Crystal record: VCr3C2N2 (P-3m1)

This crystal was modelled from VMo3C2N2 (P-3m1; itself made from MoN by substitution) by replacing Mo by Cr.

We optimised the atoms and lattice with plane-wave PBEsol in Quantum ESPRESSO, keeping the symmetry. For comparison we relaxed it with the machine-learned potential MACE-MPA-0.

Computing times, on virtual CPUs of a shared server
Method | k-points | One run
PBEsol (Quantum ESPRESSO) | 15×15×4 | 2.3 min on 4 CPUs
r2SCAN (VASP) | 15×15×4 | not given
MACE-MPA-0 | n/a | under 1 s on 1 CPU
One run is the wall time to compute the 8-atom cell from scratch, at fixed geometry with those k-points, plus any analysis of its bands, orbitals and charges, which differs between methods.

The properties listed below are for a state with no moment on Cr. The formation energy's elemental references include diamond-cubic C. The density of states is a broadened average over interpolated bands, and can be 20% or more from the value at the Fermi level itself.

The crystal is trigonal (P-3m1). Its primitive cell in fractional coordinates:
a, b, c = 2.686, 2.686, 10.401 Å; α, β, γ = 90°, 90°, 120°
C 0.6667 0.3333 0.3667
C 0.3333 0.6667 0.6333
N 0.3333 0.6667 0.8769
N 0.6667 0.3333 0.1231
V 0 0 0.5
Cr 0 0 0.2447
Cr 0 0 0.7553
Cr 0 0 0

At 0 K, MACE-MPA-0 finds no imaginary vibration in a supercell of 32 atoms.

Property | Method and value
Formation energy (eV/atom) | PBEsol gives −0.527, MACE-MPA-0 gives −0.348
Volume per atom (Å³) | PBEsol gives 8.12, MACE-MPA-0 gives 8.46
Bulk modulus (GPa) | MACE-MPA-0 gives 306
Density of states at E_F (states/eV per atom) | PBEsol gives 0.41

It has no band gap in PBEsol, and the states at the Fermi level are mainly Cr d and V d.